Tetragonal K2SnBrI3 from first principles

This crystal was modelled from Cs2SnBrI3 (I4mm) by replacing Cs by K.

VASP relaxed the cell in HSE06, with PBE PAW potentials (K_sv, Br, Sn_d, I_GW), a 450 eV cutoff, Gaussian smearing of 0.02 eV, 25% exact exchange screened at 0.2 1/Å, and energies, forces and stresses corrected to twice the k-points along each axis by r2SCAN's change. A copy was also relaxed with r2SCAN (VASP).

Computing times, on virtual CPUs of a shared Intel Xeon server
Method | k-points | One run
HSE06 (VASP) | 3×3×3 | 7.8 min on 4 CPUs
r2SCAN (VASP) | 4×4×4 | 3.3 min on 1 CPU
DD-PBE0 (VASP) | 2×2×2 | 88 s on 2 CPUs
One run is the wall time to compute the 7-atom cell from scratch, at fixed geometry with those k-points, plus any analysis of its bands, orbitals and charges, which differs between methods. One run of DD-PBE0 (VASP) leaves out the run for its permittivity. Semilocal runs correct the energies, forces and stresses of HSE06 (VASP) for a coarse k-mesh, and a single run's time leaves them out.

A machine-learned potential finds that this structure, once disturbed, distorts and gains at least 41 meV per atom. Spin-orbit coupling is left out of the properties listed below, though the crystal holds I. The formation energy's elemental references include the Br2 molecule and the I2 molecule. The HSE06 k-mesh is coarse, which can put its gap about 0.05 eV off.

The crystal is tetragonal (I4mm). Its primitive cell in JSON:
{"lattice_angstrom": [[-6.1998, 0.0, 0.0], [0.0, 6.1998, 0.0], [3.0999, -3.0999, -8.7338]], "species": ["Br", "Sn", "I", "I", "I", "K", "K"], "fractional": [[0.5326, 0.5326, 0.0652], [0.3701, 0.3701, 0.7401], [0.1862, 0.1862, 0.3724], [0.8661, 0.3661, 0.7322], [0.3661, 0.8661, 0.7322], [0.9924, 0.9924, 0.9847], [0.7158, 0.7158, 0.4315]]}

Method | Band gap (eV) | Formation energy (eV/atom) | Volume per atom (Å³) | Harmonic-mean electron mass (m_e)
HSE06 | 1.32 | −1.217 | 47.96 | n/a
r2SCAN | 1.10 | −1.315 | 47.66 | 0.166

In HSE06 the gap is direct. The hybrid DD-PBE0 in the program VASP disagrees on the band gap, giving 2.23 eV. OFR2 in the program VASP has no result, as it failed a test of convergence.

At 0 K, the machine-learned potential PET-OMat-S finds it unstable, with imaginary vibration at the zone centre (down to 44i cm⁻¹).